Relaxed structures: TaNbSi3C5

A uniaxial stress strained TaNbSi3C5 along [1-100]. Positive strain is tensile. Indices refer to the conventional cell of the ordered crystal (P3m1). The atoms and the rest of the lattice relaxed, so that the only stress is the imposed one.

TaNbSi3C5 (P3m1), relaxed in r2SCAN (VASP):
{"group": "P3m1", "cell": {"a": 3.186, "c": 13.564}, "sites": [["C", "1a", 0, 0, 0.5633], ["C", "1a", 0, 0, 0.9639], ["C", "1b", "1/3", "2/3", 0.1482], ["C", "1b", "1/3", "2/3", 0.7427], ["C", "1c", "2/3", "1/3", 0.3317], ["Nb", "1a", 0, 0, 0.3986], ["Si", "1b", "1/3", "2/3", 0.007], ["Si", "1b", "1/3", "2/3", 0.5971], ["Si", "1c", "2/3", "1/3", 0.1921], ["Ta", "1a", 0, 0, 0.8053]]}

TaNbSi3C5 (P3m1), relaxed in PBEsol (VASP):
{"group": "P3m1", "cell": {"a": 3.175, "c": 13.542}, "sites": [["C", "1a", 0, 0, 0.5623], ["C", "1a", 0, 0, 0.9638], ["C", "1b", "1/3", "2/3", 0.1485], ["C", "1b", "1/3", "2/3", 0.7422], ["C", "1c", "2/3", "1/3", 0.3324], ["Nb", "1a", 0, 0, 0.3992], ["Si", "1b", "1/3", "2/3", 0.0067], ["Si", "1b", "1/3", "2/3", 0.5971], ["Si", "1c", "2/3", "1/3", 0.192], ["Ta", "1a", 0, 0, 0.8059]]}

TaNbSi3C5 (P3m1), relaxed in BEEF-vdW (VASP):
{"group": "P3m1", "cell": {"a": 3.191, "c": 13.652}, "sites": [["C", "1a", 0, 0, 0.5626], ["C", "1a", 0, 0, 0.9646], ["C", "1b", "1/3", "2/3", 0.1484], ["C", "1b", "1/3", "2/3", 0.742], ["C", "1c", "2/3", "1/3", 0.3314], ["Nb", "1a", 0, 0, 0.3988], ["Si", "1b", "1/3", "2/3", 0.0071], ["Si", "1b", "1/3", "2/3", 0.597], ["Si", "1c", "2/3", "1/3", 0.1919], ["Ta", "1a", 0, 0, 0.8062]]}

TaNbSi3C5 (P3m1), -2% uniaxial strain along [1-100], relaxed in r2SCAN (VASP):
{"group": "Cm", "cell": {"a": 5.408, "b": 3.202, "c": 13.617, "beta": 90.2}, "sites": [["C", "2a", 0.1684, 0.5, 0.6689], ["C", "2a", 0.3318, 0, 0.8518], ["C", "2a", 0.3357, 0, 0.2578], ["C", "2a", 0.4968, 0.5, 0.0357], ["C", "2a", 0.4993, 0.5, 0.4373], ["Nb", "2a", 0.004, 0, 0.6012], ["Si", "2a", 0.1664, 0.5, 0.808], ["Si", "2a", 0.3316, 0, 0.9926], ["Si", "2a", 0.3346, 0, 0.4028], ["Ta", "2a", 0.4981, 0.5, 0.1938]]}

TaNbSi3C5 (P3m1), -2% uniaxial strain along [1-100], relaxed in PBEsol (VASP):
{"group": "Cm", "cell": {"a": 5.389, "b": 3.191, "c": 13.597, "beta": 90.25}, "sites": [["C", "2a", 0.1691, 0.5, 0.6683], ["C", "2a", 0.3321, 0, 0.8516], ["C", "2a", 0.335, 0, 0.2583], ["C", "2a", 0.4969, 0.5, 0.0358], ["C", "2a", 0.4985, 0.5, 0.4384], ["Nb", "2a", 0.0047, 0, 0.6006], ["Si", "2a", 0.1669, 0.5, 0.8081], ["Si", "2a", 0.332, 0, 0.9929], ["Si", "2a", 0.3341, 0, 0.4027], ["Ta", "2a", 0.4974, 0.5, 0.1932]]}

TaNbSi3C5 (P3m1), -2% uniaxial strain along [1-100], relaxed in BEEF-vdW (VASP):
{"group": "Cm", "cell": {"a": 5.417, "b": 3.207, "c": 13.704, "beta": 90.23}, "sites": [["C", "2a", 0.1685, 0.5, 0.6693], ["C", "2a", 0.332, 0, 0.8517], ["C", "2a", 0.3352, 0, 0.2585], ["C", "2a", 0.4971, 0.5, 0.035], ["C", "2a", 0.4992, 0.5, 0.438], ["Nb", "2a", 0.004, 0, 0.601], ["Si", "2a", 0.1666, 0.5, 0.8082], ["Si", "2a", 0.3319, 0, 0.9925], ["Si", "2a", 0.3345, 0, 0.4029], ["Ta", "2a", 0.4976, 0.5, 0.1929]]}

TaNbSi3C5 (P3m1), -1% uniaxial strain along [1-100], relaxed in r2SCAN (VASP):
{"group": "Cm", "cell": {"a": 5.464, "b": 3.194, "c": 13.591, "beta": 90.1}, "sites": [["C", "2a", 0.1675, 0.5, 0.6686], ["C", "2a", 0.3327, 0, 0.8518], ["C", "2a", 0.3343, 0, 0.2576], ["C", "2a", 0.4985, 0.5, 0.0359], ["C", "2a", 0.4997, 0.5, 0.437], ["Nb", "2a", 0.0021, 0, 0.6013], ["Si", "2a", 0.1666, 0.5, 0.808], ["Si", "2a", 0.3325, 0, 0.9928], ["Si", "2a", 0.3339, 0, 0.4029], ["Ta", "2a", 0.4989, 0.5, 0.1942]]}

TaNbSi3C5 (P3m1), -1% uniaxial strain along [1-100], relaxed in PBEsol (VASP):
{"group": "Cm", "cell": {"a": 5.444, "b": 3.183, "c": 13.57, "beta": 90.11}, "sites": [["C", "2a", 0.1678, 0.5, 0.6679], ["C", "2a", 0.3327, 0, 0.8516], ["C", "2a", 0.3342, 0, 0.258], ["C", "2a", 0.4985, 0.5, 0.036], ["C", "2a", 0.4994, 0.5, 0.438], ["Nb", "2a", 0.0022, 0, 0.6007], ["Si", "2a", 0.1667, 0.5, 0.8081], ["Si", "2a", 0.3326, 0, 0.9931], ["Si", "2a", 0.3338, 0, 0.4028], ["Ta", "2a", 0.4988, 0.5, 0.1937]]}

TaNbSi3C5 (P3m1), -1% uniaxial strain along [1-100], relaxed in BEEF-vdW (VASP):
{"group": "Cm", "cell": {"a": 5.472, "b": 3.199, "c": 13.678, "beta": 90.11}, "sites": [["C", "2a", 0.1676, 0.5, 0.6689], ["C", "2a", 0.3327, 0, 0.8517], ["C", "2a", 0.3343, 0, 0.2583], ["C", "2a", 0.4985, 0.5, 0.0352], ["C", "2a", 0.4997, 0.5, 0.4377], ["Nb", "2a", 0.0021, 0, 0.6011], ["Si", "2a", 0.1666, 0.5, 0.8082], ["Si", "2a", 0.3326, 0, 0.9927], ["Si", "2a", 0.3339, 0, 0.4029], ["Ta", "2a", 0.4989, 0.5, 0.1933]]}

TaNbSi3C5 (P3m1), +1% uniaxial strain along [1-100], relaxed in r2SCAN (VASP):
{"group": "Cm", "cell": {"a": 5.574, "b": 3.18, "c": 13.536, "beta": 90.1}, "sites": [["C", "2a", 0.1662, 0.5, 0.8518], ["C", "2a", 0.1675, 0.5, 0.257], ["C", "2a", 0.3341, 0, 0.6679], ["C", "2a", 0.4988, 0.5, 0.0364], ["C", "2a", 0.4995, 0.5, 0.4364], ["Nb", "2a", 0.0018, 0, 0.6015], ["Si", "2a", 0.166, 0.5, 0.9932], ["Si", "2a", 0.167, 0.5, 0.4029], ["Si", "2a", 0.3333, 0, 0.8079], ["Ta", "2a", 0.4991, 0.5, 0.1951]]}

TaNbSi3C5 (P3m1), +1% uniaxial strain along [1-100], relaxed in PBEsol (VASP):
{"group": "Cm", "cell": {"a": 5.554, "b": 3.168, "c": 13.512, "beta": 90.11}, "sites": [["C", "2a", 0.1661, 0.5, 0.8515], ["C", "2a", 0.1675, 0.5, 0.2575], ["C", "2a", 0.3342, 0, 0.6672], ["C", "2a", 0.4987, 0.5, 0.0364], ["C", "2a", 0.4995, 0.5, 0.4374], ["Nb", "2a", 0.0019, 0, 0.6009], ["Si", "2a", 0.166, 0.5, 0.9936], ["Si", "2a", 0.1671, 0.5, 0.4029], ["Si", "2a", 0.3333, 0, 0.808], ["Ta", "2a", 0.499, 0.5, 0.1946]]}

TaNbSi3C5 (P3m1), +1% uniaxial strain along [1-100], relaxed in BEEF-vdW (VASP):
{"group": "Cm", "cell": {"a": 5.583, "b": 3.185, "c": 13.624, "beta": 90.1}, "sites": [["C", "2a", 0.1661, 0.5, 0.8516], ["C", "2a", 0.1676, 0.5, 0.2577], ["C", "2a", 0.334, 0, 0.6683], ["C", "2a", 0.4987, 0.5, 0.0356], ["C", "2a", 0.4997, 0.5, 0.4372], ["Nb", "2a", 0.0017, 0, 0.6014], ["Si", "2a", 0.1659, 0.5, 0.9931], ["Si", "2a", 0.1672, 0.5, 0.403], ["Si", "2a", 0.3332, 0, 0.808], ["Ta", "2a", 0.4991, 0.5, 0.1942]]}

TaNbSi3C5 (P3m1), +2% uniaxial strain along [1-100], relaxed in r2SCAN (VASP):
{"group": "Cm", "cell": {"a": 5.629, "b": 3.174, "c": 13.506, "beta": 90.2}, "sites": [["C", "2a", 0.1659, 0.5, 0.8518], ["C", "2a", 0.1683, 0.5, 0.2567], ["C", "2a", 0.3347, 0, 0.6676], ["C", "2a", 0.4979, 0.5, 0.0367], ["C", "2a", 0.499, 0.5, 0.4362], ["Nb", "2a", 0.0033, 0, 0.6015], ["Si", "2a", 0.1654, 0.5, 0.9934], ["Si", "2a", 0.1672, 0.5, 0.4029], ["Si", "2a", 0.3333, 0, 0.8078], ["Ta", "2a", 0.4982, 0.5, 0.1956]]}

TaNbSi3C5 (P3m1), +2% uniaxial strain along [1-100], relaxed in PBEsol (VASP):
{"group": "Cm", "cell": {"a": 5.609, "b": 3.161, "c": 13.481, "beta": 90.22}, "sites": [["C", "2a", 0.1657, 0.5, 0.8515], ["C", "2a", 0.1683, 0.5, 0.2572], ["C", "2a", 0.335, 0, 0.6668], ["C", "2a", 0.4975, 0.5, 0.0367], ["C", "2a", 0.4989, 0.5, 0.4371], ["Nb", "2a", 0.0037, 0, 0.601], ["Si", "2a", 0.1654, 0.5, 0.9938], ["Si", "2a", 0.1674, 0.5, 0.403], ["Si", "2a", 0.3334, 0, 0.8079], ["Ta", "2a", 0.498, 0.5, 0.195]]}

TaNbSi3C5 (P3m1), +2% uniaxial strain along [1-100], relaxed in BEEF-vdW (VASP):
{"group": "Cm", "cell": {"a": 5.638, "b": 3.179, "c": 13.595, "beta": 90.2}, "sites": [["C", "2a", 0.1658, 0.5, 0.8516], ["C", "2a", 0.1684, 0.5, 0.2574], ["C", "2a", 0.3346, 0, 0.6679], ["C", "2a", 0.4977, 0.5, 0.0359], ["C", "2a", 0.4994, 0.5, 0.437], ["Nb", "2a", 0.0034, 0, 0.6015], ["Si", "2a", 0.1653, 0.5, 0.9932], ["Si", "2a", 0.1675, 0.5, 0.403], ["Si", "2a", 0.3331, 0, 0.808], ["Ta", "2a", 0.4982, 0.5, 0.1946]]}

TaNbSi3C5 (P3m1), +2% uniaxial strain along [1-100], other dimensions held, relaxed in r2SCAN (VASP):
{"group": "Cm", "cell": {"a": 5.629, "b": 3.186, "c": 13.565, "beta": 90.0}, "sites": [["C", "2a", 0.1661, 0.5, 0.8518], ["C", "2a", 0.168, 0.5, 0.2565], ["C", "2a", 0.3345, 0, 0.6676], ["C", "2a", 0.4978, 0.5, 0.0367], ["C", "2a", 0.4992, 0.5, 0.4364], ["Nb", "2a", 0.0031, 0, 0.6017], ["Si", "2a", 0.1654, 0.5, 0.9933], ["Si", "2a", 0.1672, 0.5, 0.4028], ["Si", "2a", 0.3334, 0, 0.8077], ["Ta", "2a", 0.4986, 0.5, 0.1954]]}

TaNbSi3C5 (P3m1), +2% uniaxial strain along [1-100], other dimensions held, relaxed in PBEsol (VASP):
{"group": "Cm", "cell": {"a": 5.609, "b": 3.175, "c": 13.542, "beta": 90.0}, "sites": [["C", "2a", 0.1659, 0.5, 0.8515], ["C", "2a", 0.1679, 0.5, 0.257], ["C", "2a", 0.3346, 0, 0.6669], ["C", "2a", 0.4975, 0.5, 0.0368], ["C", "2a", 0.4993, 0.5, 0.4374], ["Nb", "2a", 0.0033, 0, 0.6011], ["Si", "2a", 0.1654, 0.5, 0.9937], ["Si", "2a", 0.1675, 0.5, 0.4029], ["Si", "2a", 0.3336, 0, 0.8078], ["Ta", "2a", 0.4984, 0.5, 0.1949]]}

TaNbSi3C5 (P3m1), +2% uniaxial strain along [1-100], other dimensions held, relaxed in BEEF-vdW (VASP):
{"group": "Cm", "cell": {"a": 5.638, "b": 3.191, "c": 13.651, "beta": 90.0}, "sites": [["C", "2a", 0.1659, 0.5, 0.8517], ["C", "2a", 0.168, 0.5, 0.2572], ["C", "2a", 0.3346, 0, 0.668], ["C", "2a", 0.4976, 0.5, 0.0359], ["C", "2a", 0.4993, 0.5, 0.4371], ["Nb", "2a", 0.0032, 0, 0.6016], ["Si", "2a", 0.1653, 0.5, 0.9932], ["Si", "2a", 0.1674, 0.5, 0.4029], ["Si", "2a", 0.3334, 0, 0.8079], ["Ta", "2a", 0.4985, 0.5, 0.1945]]}
